Computed properties of Rh2Co3CuNi2 (Fmm2)

This crystal was modelled from RhCo2Ni (Pmm2; itself made from Co by substitution) by replacing 25% of the Co by Cu in an ordered pattern.

How was it computed?
The DFT code relaxed the cell in PBE, with the DFT code's soft PAW datasets, plane waves to 420 eV, Gaussian smearing of 0.1 eV. A copy was also relaxed with the machine-learned potential PET-OMat-S.

Computing times, on virtual CPUs of a shared Intel Xeon (Granite Rapids) server
Method | k-points | One run
PBE | 9×9×9 | 1.8 min on 8 CPUs
PET-OMat-S | n/a | under 1 s on 1 CPU
One run is the wall time to compute the 8-atom cell from scratch, at fixed geometry with those k-points, plus any analysis of its bands, orbitals and charges, which differs between methods.

The density of states is a broadened average over interpolated bands, and can be 20% or more from the value at the Fermi level itself. Bulk Rh2Co3CuNi2 was computed with parallel spins. At its relaxed geometry under PBE, the lower of two antiparallel starts ends about 45 meV per magnetic atom higher, and no other order was tried.

Where are the atoms?
data_Rh2Co3CuNi2
_symmetry_space_group_name_H-M 'Fmm2'
_symmetry_Int_Tables_number 42
_cell_length_a 5.222
_cell_length_b 8.329
_cell_length_c 8.87
_cell_angle_alpha 90
_cell_angle_beta 90
_cell_angle_gamma 90
loop_
_atom_site_label
_atom_site_fract_x
_atom_site_fract_y
_atom_site_fract_z
Cu1 0 0 0.4176
Co1 0 0 0.917
Co2 0.25 0.25 0.3346
Ni1 0 0.2467 0.0811
Rh1 0.2506 0 0.167

What is known of its stability?
At 0 K, PET-OMat-S finds no imaginary vibration in a supercell of 64 atoms. In PBE it is unstable against its elements.

What does the calculation predict?
Property | PBE | PET-OMat-S
Formation energy (eV/atom) | 0.079 | 0.080
Spin moment per atom (μB) | 1.04 | n/a
Volume per atom (Å³) | 12.06 | 11.97
Bulk modulus (GPa) | n/a | 180
Density of states within 0.4 eV of E_F (states/eV per atom) | 1.23 | n/a

It has no band gap in PBE, and the states at the Fermi level are mainly Co d, Rh d and Ni d.